Relaxed structures: Sn3GeTe4

A uniaxial stress strained Sn3GeTe4 along [11-20]. Positive strain is tensile. Indices refer to the conventional cell of the ordered crystal (R3m). On the cubic axes of the simpler crystal in which Sn and Ge aren't told apart, [11-20] is of the type <110>. The atoms and the rest of the lattice relaxed, so that the only stress is the imposed one.

Sn3GeTe4 (R3m), -1.2% uniaxial strain along [11-20], relaxed in PBEsol (VASP):
{"group": "Cm", "cell": {"a": 8.926, "b": 8.678, "c": 6.237, "beta": 90.69}, "sites": [["Ge", "2a", 0.4839, 0, 0.0152], ["Sn", "2a", 0.0083, 0, 0.9914], ["Sn", "4b", 0.2577, 0.2509, 0.492], ["Te", "2a", 0.0144, 0.5, 0.4727], ["Te", "2a", 0.0193, 0, 0.4819], ["Te", "4b", 0.2713, 0.2451, 0.9854]]}

Sn3GeTe4 (R3m), -2.4% uniaxial strain along [11-20], relaxed in PBEsol (VASP):
{"group": "Cm", "cell": {"a": 8.999, "b": 8.573, "c": 6.237, "beta": 90.67}, "sites": [["Ge", "2a", 0.4828, 0, 0.0148], ["Sn", "2a", 0.009, 0, 0.9912], ["Sn", "4b", 0.2573, 0.2514, 0.4918], ["Te", "2a", 0.0139, 0.5, 0.4732], ["Te", "2a", 0.0205, 0, 0.4821], ["Te", "4b", 0.2716, 0.2466, 0.9856]]}

Sn3GeTe4 (R3m), -3.6% uniaxial strain along [11-20], relaxed in PBEsol (VASP):
{"group": "Cm", "cell": {"a": 9.077, "b": 8.467, "c": 6.238, "beta": 90.64}, "sites": [["Ge", "2a", 0.4812, 0, 0.0144], ["Sn", "2a", 0.0102, 0, 0.9909], ["Sn", "4b", 0.2568, 0.2522, 0.4917], ["Te", "2a", 0.0128, 0.5, 0.4736], ["Te", "2a", 0.0223, 0, 0.4822], ["Te", "4b", 0.272, 0.2483, 0.9857]]}

Sn3GeTe4 (R3m), -3.6% uniaxial strain along [11-20], other dimensions held, relaxed in PBEsol (VASP):
{"group": "Cm", "cell": {"a": 8.856, "b": 8.467, "c": 6.237, "beta": 90.67}, "sites": [["Ge", "2a", 0.4864, 0, 0.0153], ["Sn", "2a", 0.0104, 0, 0.991], ["Sn", "4b", 0.2596, 0.2519, 0.4935], ["Te", "2a", 0.0127, 0.5, 0.4714], ["Te", "2a", 0.0191, 0, 0.4808], ["Te", "4b", 0.2681, 0.2488, 0.9852]]}
